Relaxed structures: PdPtH6

In PdPtH6, every Pd atom was replaced by Co, Ni, Zn or Cd. Each began in the structure of PdPtH6, and the atoms and the lattice relaxed within its symmetry.

PdPtH6 (R-3), relaxed in mBEEF (VASP):
{"group": "R-3", "cell": {"a": 4.677, "c": 11.581}, "sites": [["H", "18f", 0.0049, 0.443, 0.2489], ["Pd", "3a", 0, 0, 0], ["Pt", "3b", 0, 0, 0.5]]}

PdPtH6 (R-3), relaxed in WC (SIESTA):
{"group": "R-3", "cell": {"a": 4.402, "c": 11.299}, "sites": [["H", "18f", 0.0053, 0.6494, 0.2492], ["Pd", "3a", 0, 0, 0], ["Pt", "3b", 0, 0, 0.5]]}

CoPtH6 (R-3), spin-polarized, unstable to distortion according to a learned potential, relaxed in r2SCAN (our DFT code):
{"group": "R-3", "cell": {"a": 4.247, "c": 10.944}, "sites": [["Co", "3a", 0, 0, 0], ["H", "18f", 0.0002, 0.6492, 0.2514], ["Pt", "3b", 0, 0, 0.5]]}

CoPtH6 (R-3), spin-polarized, unstable to distortion according to a learned potential, relaxed in PBEsol (our DFT code):
{"group": "R-3", "cell": {"a": 4.127, "c": 10.645}, "sites": [["Co", "3a", 0, 0, 0], ["H", "18f", 0.0046, 0.6772, 0.7461], ["Pt", "3b", 0, 0, 0.5]]}

CoPtH6 (R-3), spin-polarized, unstable to distortion according to a learned potential, relaxed in mBEEF (VASP):
{"group": "R-3", "cell": {"a": 4.301, "c": 10.991}, "sites": [["Co", "3a", 0, 0, 0], ["H", "18f", 0.0023, 0.3669, 0.2505], ["Pt", "3b", 0, 0, 0.5]]}

CoPtH6 (R-3), spin-polarized, unstable to distortion according to a learned potential, relaxed in HSE06 (our DFT code):
{"group": "R-3", "cell": {"a": 4.274, "c": 10.973}, "sites": [["Co", "3a", 0, 0, 0], ["H", "18f", 0.004, 0.3549, 0.2508], ["Pt", "3b", 0, 0, 0.5]]}

NiPtH6 (R-3), relaxed in mBEEF (VASP):
{"group": "R-3", "cell": {"a": 4.442, "c": 11.133}, "sites": [["H", "18f", 0.0049, 0.587, 0.7485], ["Ni", "3a", 0, 0, 0], ["Pt", "3b", 0, 0, 0.5]]}

ZnPtH6 (R-3), unstable to distortion according to a learned potential, relaxed in PBEsol (our DFT code):
{"group": "R-3", "cell": {"a": 4.431, "c": 11.521}, "sites": [["H", "18f", 0.0057, 0.3101, 0.5802], ["Pt", "3b", 0, 0, 0.5], ["Zn", "3a", 0, 0, 0]]}

ZnPtH6 (R-3), unstable to distortion according to a learned potential, relaxed in mBEEF (VASP):
{"group": "R-3", "cell": {"a": 4.635, "c": 11.678}, "sites": [["H", "18f", 0.0235, 0.4082, 0.246], ["Pt", "3b", 0, 0, 0.5], ["Zn", "3a", 0, 0, 0]]}

ZnPtH6 (R-3), unstable to distortion according to a learned potential, relaxed in HSE06 (our DFT code):
{"group": "R-3", "cell": {"a": 4.527, "c": 11.675}, "sites": [["H", "18f", 0.0193, 0.7131, 0.5793], ["Pt", "3b", 0, 0, 0.5], ["Zn", "3a", 0, 0, 0]]}

CdPtH6 (R-3), unstable to distortion according to a learned potential, relaxed in r2SCAN (our DFT code):
{"group": "R-3", "cell": {"a": 4.628, "c": 12.148}, "sites": [["Cd", "3a", 0, 0, 0], ["H", "18f", 0.0201, 0.3021, 0.4247], ["Pt", "3b", 0, 0, 0.5]]}

CdPtH6 (R-3), unstable to distortion according to a learned potential, relaxed in mBEEF (VASP):
{"group": "R-3", "cell": {"a": 4.762, "c": 12.284}, "sites": [["Cd", "3a", 0, 0, 0], ["H", "18f", 0.0072, 0.7227, 0.5747], ["Pt", "3b", 0, 0, 0.5]]}

CdPtH6 (R-3), unstable to distortion according to a learned potential, relaxed in HSE06 (our DFT code):
{"group": "R-3", "cell": {"a": 4.646, "c": 12.154}, "sites": [["Cd", "3a", 0, 0, 0], ["H", "18f", 0.0224, 0.3015, 0.4248], ["Pt", "3b", 0, 0, 0.5]]}

CdPtH6 (R-3), unstable to distortion according to a learned potential, relaxed in WC (SIESTA):
{"group": "R-3", "cell": {"a": 4.5, "c": 11.982}, "sites": [["Cd", "3a", 0, 0, 0], ["H", "18f", 0.0043, 0.3898, 0.0916], ["Pt", "3b", 0, 0, 0.5]]}

CdPtH6 (R-3), held on the lattice of PdPtH6, relaxed in r2SCAN (our DFT code):
{"group": "R-3", "cell": {"a": 4.53, "c": 11.52}, "sites": [["Cd", "3a", 0, 0, 0], ["H", "18f", 0.0118, 0.3927, 0.0895], ["Pt", "3b", 0, 0, 0.5]]}

CdPtH6 (R-3), held on the lattice of PdPtH6, relaxed in PBEsol (our DFT code):
{"group": "R-3", "cell": {"a": 4.444, "c": 11.343}, "sites": [["Cd", "3a", 0, 0, 0], ["H", "18f", 0.0054, 0.605, 0.9108], ["Pt", "3b", 0, 0, 0.5]]}

CdPtH6 (R-3), held on the lattice of PdPtH6, relaxed in mBEEF (VASP):
{"group": "R-3", "cell": {"a": 4.677, "c": 11.581}, "sites": [["Cd", "3a", 0, 0, 0], ["H", "18f", 0.0216, 0.7237, 0.4228], ["Pt", "3b", 0, 0, 0.5]]}

CdPtH6 (R-3), held on the lattice of PdPtH6, relaxed in HSE06 (our DFT code):
{"group": "R-3", "cell": {"a": 4.579, "c": 11.518}, "sites": [["Cd", "3a", 0, 0, 0], ["H", "18f", 0.0158, 0.3957, 0.0894], ["Pt", "3b", 0, 0, 0.5]]}
